Relaxed structures: ZrTe2

Hydrostatic pressure was applied to ZrTe2. The atoms and the lattice relaxed at each pressure.

ZrTe2 (P-3m1), at 2 GPa, relaxed in PBE+D3(BJ) (VASP):
{"group": "P-3m1", "cell": {"a": 3.814, "c": 6.432}, "sites": [["Te", "2d", "1/3", "2/3", 0.2857], ["Zr", "1a", 0, 0, 0]]}

ZrTe2 (P-3m1), at 2 GPa, relaxed in LDA (Quantum ESPRESSO):
{"group": "P-3m1", "cell": {"a": 3.791, "c": 6.38}, "sites": [["Te", "2d", "1/3", "2/3", 0.2846], ["Zr", "1a", 0, 0, 0]]}

ZrTe2 (P-3m1), at 2 GPa, relaxed in r2SCAN+rVV10 (VASP):
{"group": "P-3m1", "cell": {"a": 3.934, "c": 6.528}, "sites": [["Te", "2d", "1/3", "2/3", 0.2731], ["Zr", "1a", 0, 0, 0]]}

ZrTe2 (P-3m1), at 4 GPa, relaxed in PBE+D3(BJ) (VASP):
{"group": "P-3m1", "cell": {"a": 3.762, "c": 6.366}, "sites": [["Te", "2d", "1/3", "2/3", 0.2903], ["Zr", "1a", 0, 0, 0]]}

ZrTe2 (P-3m1), at 4 GPa, relaxed in LDA (Quantum ESPRESSO):
{"group": "P-3m1", "cell": {"a": 3.744, "c": 6.317}, "sites": [["Te", "2d", "1/3", "2/3", 0.289], ["Zr", "1a", 0, 0, 0]]}

ZrTe2 (P-3m1), at 6 GPa, relaxed in PBE+D3(BJ) (VASP):
{"group": "P-3m1", "cell": {"a": 3.714, "c": 6.32}, "sites": [["Te", "2d", "1/3", "2/3", 0.294], ["Zr", "1a", 0, 0, 0]]}

ZrTe2 (P-3m1), at 6 GPa, relaxed in LDA (Quantum ESPRESSO):
{"group": "P-3m1", "cell": {"a": 3.702, "c": 6.273}, "sites": [["Te", "2d", "1/3", "2/3", 0.2925], ["Zr", "1a", 0, 0, 0]]}
